TaV2S3Se3 (Cm)

TaV2S3Se3 was derived from TaMo2S3Se3 (Cm; itself made from MoS2 by substitution) by replacing Mo by V.

Method
We optimised the atoms and lattice with plane-wave rev-vdW-DF2 in VASP, keeping the symmetry. We then ran r2SCAN+D3(BJ) (VASP) on the result.

Computing times, on virtual CPUs of a shared Intel Xeon server
Method | k-points | One run
rev-vdW-DF2 (VASP) | 10×10×10 | not given
r2SCAN+D3(BJ) (VASP) | 10×10×10 | not given
PBEsol+DMFT (w2dynamics) | 12×12×12 | 20 min on 16 CPUs
One run is the wall time to compute the 9-atom cell from scratch, at fixed geometry with those k-points, plus any analysis of its bands, orbitals and charges, which differs between methods. DMFT's k-points and times are for primitive cells, which can have fewer atoms, and one run covers its bands and all the iterations of its loop.

The formation energy's elemental references include the S8 molecule. The density of states is a broadened average over interpolated bands, and can be 20% or more from the value at the Fermi level itself. The spins were started parallel, and another order may lie lower.

Structure
The crystal is monoclinic (Cm). Its primitive cell in POSCAR format:
TaV2S3Se3
1.0
0 -3.3015 0
-6.2372 1.6508 -0.1021
-1.233 1.6508 -8.4675
S Se V Ta
3 3 2 1
Direct
0.2237 0.2493 0.1982
0.0091 0.7607 0.2575
0.5503 0.2453 0.8554
0.8926 0.2611 0.5242
0.6636 0.7455 0.5818
0.3202 0.7227 0.9178
0.6669 0.0052 0.3285
0.3345 0.0017 0.6673
0.003 0.0027 0.0032

Properties
Method | Formation energy (eV/atom) | Spin moment per atom (μB) | Volume per atom (Å³) | Density of states at E_F (states/eV per atom)
rev-vdW-DF2 | −0.915 | 0.24 | 19.33 | 0.57
r2SCAN+D3(BJ) | n/a | 0.32 | n/a | 0.18

It has no band gap in rev-vdW-DF2, and the states at the Fermi level are mainly V d and Ta d. Dynamical mean-field theory (PBEsol+DMFT in w2dynamics; U = 4.9 eV and J = 0.64 eV on V d; a static U of 3 eV on S p and 3 eV on Se p) describes the paramagnet at 600 K. Such results depend on U and J, and some true Mott insulators stay metals. The paramagnet is a metal whose quasiparticles are damped, so its mass enhancement is rough. It has a mass enhancement of 1.6 and no large unscreened d moment.